Relaxed structures: Gd2O3

Films of Gd2O3 with (0001) faces were cut to different thicknesses. Each has the bulk's composition, and bare surfaces. The in-plane lattice was held at the bulk's, and all atoms relaxed.

Gd2O3 (P-3m1), spin-polarized, relaxed in LDA (VASP):
{"group": "P-3m1", "cell": {"a": 3.679, "c": 5.751}, "sites": [["Gd", "2d", "1/3", "2/3", 0.2462], ["O", "1a", 0, 0, 0], ["O", "2d", "1/3", "2/3", 0.6459]]}

The (0001) surface of Gd2O3 (P-3m1), 5.8 Å film, spin-polarized, relaxed in LDA (VASP):
5
Lattice="3.6789 0 0 -1.8394 3.186 0 0 0 17.0732" pbc="T T F"
O 0 2.124 6.488
Gd 1.839 1.062 7.115
O 0 0 8.537
Gd 0 2.124 9.958
O 1.839 1.062 10.585

The (0001) surface of Gd2O3 (P-3m1), 11.5 Å film, spin-polarized, relaxed in LDA (VASP):
10
Lattice="3.6789 0 0 -1.8394 3.186 0 0 0 22.8242" pbc="T T F"
O 0 2.124 6.486
Gd 1.839 1.062 7.111
O 0 0 8.542
Gd 0 2.124 9.95
O 1.839 1.062 10.573
O 0 2.124 12.251
Gd 1.839 1.062 12.874
O 0 0 14.282
Gd 0 2.124 15.713
O 1.839 1.062 16.338

The (0001) surface of Gd2O3 (P-3m1), 17.3 Å film, spin-polarized, relaxed in LDA (VASP):
15
Lattice="3.6789 0 0 -1.8394 3.186 0 0 0 28.5751" pbc="T T F"
O 0 2.124 6.484
Gd 1.839 1.062 7.109
O 0 0 8.539
Gd 0 2.124 9.948
O 1.839 1.062 10.57
O 0 2.124 12.248
Gd 1.839 1.062 12.87
O 0 0 14.288
Gd 0 2.124 15.705
O 1.839 1.062 16.327
O 0 2.124 18.005
Gd 1.839 1.062 18.627
O 0 0 20.036
Gd 0 2.124 21.466
O 1.839 1.062 22.092
